Monoclinic Rb4Si2GeCS2 from first principles

This crystal was built from Cs2SiCS (Ima2; itself made from Cs2SiP2 by substitution) by replacing Cs by Rb, then replacing 50% of the C by Ge in an ordered pattern.

PBE: plane-wave DFT (GPAW), gave the structure
HSE06@PBE: hybrid DFT (GPAW), at the PBE geometry
PET-MAD-S 1.6+D3(BJ): machine-learned potential, relaxed for itself
SCAN: meta-GGA DFT (VASP), at the PBE geometry

Computing times, on virtual CPUs of a shared server
Method | k-points | One run
PBE (GPAW) | 5×5×5 | 3 min on 6 CPUs
SCAN (VASP) | 5×5×5 | not given
HSE06@PBE (GPAW) | 3×3×3 | 3.2 min on 4 CPUs
PET-MAD-S 1.6+D3(BJ) | n/a | under 1 s on 1 CPU
One run is the wall time to compute the 10-atom cell from scratch, at fixed geometry with those k-points, plus any analysis of its bands, orbitals and charges, which differs between methods.

The formation energy's elemental references include diamond-cubic C and the S8 molecule.

The crystal is monoclinic (Cm). Its primitive cell in extended XYZ format, in Å:
10
Lattice="-2.9837 3.3343 6.4042 2.9837 -4.0587 6.8138 2.9837 4.0587 -6.8138" pbc="T T T"
Ge -1.492 2.356 4.589
C 1.492 4.576 3.982
Si 2.835 3.556 3.299
Si 0.149 3.556 3.299
S 1.492 2.284 1.841
S 1.492 0.513 8.612
Rb 4.476 1.232 0.785
Rb 1.492 2.691 -1.476
Rb 1.492 0.867 5.117
Rb -1.492 2.072 8.173

Band gap (eV): PBE gives 1.07, HSE06@PBE gives 1.63, SCAN gives 1.36
Formation energy (eV/atom): PBE gives −0.303, PET-MAD-S 1.6+D3(BJ) gives −0.488
Volume per atom (Å³): PBE gives 29.07, PET-MAD-S 1.6+D3(BJ) gives 27.06
Bulk modulus (GPa): PET-MAD-S 1.6+D3(BJ) gives 24

In PBE the gap is nearly direct.

At 0 K, PET-MAD-S 1.6+D3(BJ) finds no imaginary vibration in a supercell of 80 atoms.